Orthorhombic BaSe3 from first principles

BaSe3 was modelled from BaSe3 (P-421m) by relaxing it anew from a structure of space group Cmcm.

The geometry is from r2SCAN (our DFT code, 500 eV cutoff) under symmetry constraints. Single-point runs followed with the hybrid HSE06 (VASP).

Computing times, on virtual CPUs of a shared AMD EPYC server
Method | k-points | One run
r2SCAN (our DFT code) | 4×4×4 | 43 s on 1 CPU
r2SCAN+D3(BJ)-ATM+SOC (our DFT code) | 4×4×4 | 59 s on 2 CPUs
PBE0 (VASP) | 2×2×2 | not given
HSE06 (VASP) | 2×2×2 | not given
One run is the wall time to compute the 8-atom cell from scratch, at fixed geometry with those k-points, plus any analysis of its bands, orbitals and charges, which differs between methods.

For the thermal conductivity, force constants were fitted to randomly displaced supercells, with k-meshes of their own, for the phonons' Boltzmann equation with three-phonon, four-phonon and isotope scattering. The crystal is perfect, ordered and at its 0 K volume, and conduction and scattering by electrons are left out. With r2SCAN or PBEsol, half of about 90 measured crystals came within a fifth and nine in ten within a factor of 2, not counting the softest and most anharmonic, for which no value is given. Heat that tunnels between modes is added, by Wigner's formula. Where vibrations are sensitive to thermal motion, as here, PBEsol has typically come out a sixth too low. A learned potential lacks long-range dipole forces, and is typically 10 to 25% from DFT.

{"space_group": "Cmcm (No. 63)", "abc_angstrom": [8.451, 10.806, 6.01], "angles": [90, 90, 90], "sites": [["Se", "4c", 0, 0.2725, 0.25], ["Se", "8g", 0.2119, 0.1296, 0.25], ["Ba", "4c", 0, 0.1489, 0.75]]}

Property | Method and value
Band gap (eV) | r2SCAN gives 0.45, HSE06 gives 1.09
Formation energy (eV/atom) | r2SCAN gives −1.184
Volume per atom (Å³) | r2SCAN gives 34.31
Mean lattice thermal conductivity at 300 K (W/(m K)) | r2SCAN gives 0.702

In r2SCAN the valence edge is mainly Se p; the conduction edge is mainly Se p. PBE0 typically makes a semiconductor's gap 0.5 eV too wide. The hybrid PBE0 in the program VASP disagrees on the band gap, giving 1.75 eV. Local-orbital rev-vdW-DF2 in the program CP2K disagrees on the band gap, giving 0.00 eV.

A sample of this composition has been made, with a cell that fits P-421m (Hulliger et al., 1981).

At 0 K, r2SCAN finds no imaginary vibration at the zone centre. In r2SCAN another structure, of space group P-421m, lies 58 meV/atom lower.